Crystal record: HfZr3Zn8 (P3m1)

The starting structure is a calculated one from the Alexandria database (agm005986652).

We optimised the atoms and lattice with plane-wave PBEsol in VASP, keeping the symmetry. For comparison we relaxed it with the machine-learned potential MACE-MPA-0.

Computing times, on virtual CPUs of a shared Intel Xeon server
Method | k-points | One run
PBEsol (VASP) | 8×8×4 | not given
r2SCAN (GPAW) | 8×8×4 | 34 min on 8 CPUs
SCAN+rVV10 (VASP) | 8×8×4 | not given
MACE-MPA-0 | n/a | under 1 s on 1 CPU
One run is the wall time to compute the 12-atom cell from scratch, at fixed geometry with those k-points, plus any analysis of its bands, orbitals and charges, which differs between methods.

The density of states is a broadened average over interpolated bands, and can be 20% or more from the value at the Fermi level itself.

data_HfZr3Zn8
_symmetry_space_group_name_H-M 'P3m1'
_symmetry_Int_Tables_number 156
_cell_length_a 5.19
_cell_length_b 5.19
_cell_length_c 8.244
_cell_angle_alpha 90
_cell_angle_beta 90
_cell_angle_gamma 120
loop_
_atom_site_label
_atom_site_fract_x
_atom_site_fract_y
_atom_site_fract_z
Zn1 0.6667 0.3333 0.4337
Zn2 0.6667 0.3333 0.9335
Zn3 0.0111 0.5056 0.1829
Zn4 0.3224 0.1612 0.6846
Zr1 0 0 0.3681
Zr2 0.3333 0.6667 0.5011
Zr3 0.3333 0.6667 0.8661
Hf1 0 0 0.9994

Property | PBEsol | MACE-MPA-0
Formation energy (eV/atom) | −0.284 | −0.268
Volume per atom (Å³) | 16.02 | 16.74
Bulk modulus (GPa) | n/a | 93
Density of states within 0.4 eV of E_F (states/eV per atom) | 0.94 | n/a

It has no band gap in PBEsol.

At 0 K, MACE-MPA-0 finds no imaginary vibration in a supercell of 48 atoms.